Relaxed structures: NbVO5

One point defect at a time was put into NbVO5: O vacancy (site 1 of 5); Nb vacancy. The perfect cell has 28 atoms. Its lattice was held, and the atoms relaxed.

NbVO5 (Cc), relaxed in PBE (VASP):
{"group": "Cc", "cell": {"a": 12.436, "b": 4.841, "c": 5.589, "beta": 103.91}, "sites": [["Nb", "4a", 0.3618, 0.2587, 0.7402], ["O", "4a", 0.0053, 0.1203, 0.2519], ["O", "4a", 0.1112, 0.4407, 0.9928], ["O", "4a", 0.1989, 0.0522, 0.6328], ["O", "4a", 0.2896, 0.4229, 0.3703], ["O", "4a", 0.3879, 0.0579, 0.0251], ["V", "4a", 0.1453, 0.2435, 0.2368]]}

A neutral O vacancy (site 1 of 5) in NbVO5 (Cc), 28-atom cell, spin-polarized, relaxed in PBE (VASP):
27
Lattice="6.218 -2.4204 0.0072 -1.3502 4.8409 5.4231 -1.3502 -4.8409 5.4231" pbc="T T T"
O 5.872 -3.015 1.278
Nb 1.414 -1.19 1.395
O 3.257 -2.155 1.953
O 0.754 -2.713 2.58
O 4.154 0.242 2.774
O 1.695 -0.379 3.388
Nb 0.707 -3.711 4.123
O 4.994 -1.95 4.074
V 3.26 -1.182 4.123
Nb 0.478 1.049 4.147
O 2.51 -2.599 4.753
O 0.271 2.645 5.241
O 0.052 -2.177 5.324
O 3.403 -0.108 5.405
O 3.444 -5.075 5.479
O 1.047 0.331 6.11
O 1.087 -4.476 6.151
O 4.475 -3.045 6.83
V 2.742 1.245 6.804
V 2.743 -3.627 6.88
Nb 0.047 -1.241 6.884
O 1.902 -2.179 7.507
O -0.599 -2.76 8.077
O 2.887 0.326 8.259
O 0.419 -0.384 8.853
V 2.275 -0.859 9.367
O 3.821 -1.906 9.497

A neutral Nb vacancy in NbVO5 (Cc), 28-atom cell, spin-polarized, relaxed in PBE (VASP):
27
Lattice="6.218 -2.4204 0.0072 -1.3502 4.8409 5.4231 -1.3502 -4.8409 5.4231" pbc="T T T"
O 5.814 -3.01 1.31
Nb 1.368 -1.236 1.286
O 3.268 -2.179 1.925
O 0.768 -2.685 2.581
O 4.055 0.273 2.785
O 1.809 -0.596 3.318
O 5.029 -1.82 4.047
Nb 0.674 -3.674 4.138
V 3.392 -1.217 4.166
O 2.523 -2.666 4.755
O 2.702 2.286 4.813
O 0.012 2.657 5.215
O 0.043 -2.128 5.297
O 3.442 -4.995 5.495
O 3.46 -0.245 5.511
O 1.069 -4.458 6.099
O 1.129 0.344 6.249
Nb 0.043 -1.054 6.784
V 2.718 1.212 6.839
V 2.711 -3.647 6.852
O 4.396 -2.995 6.862
O 1.803 -2.167 7.45
O -0.223 -2.827 7.927
O 2.835 0.32 8.215
O 0.357 -0.392 8.841
O 3.783 -1.802 9.482
V 2.01 -1.193 9.596
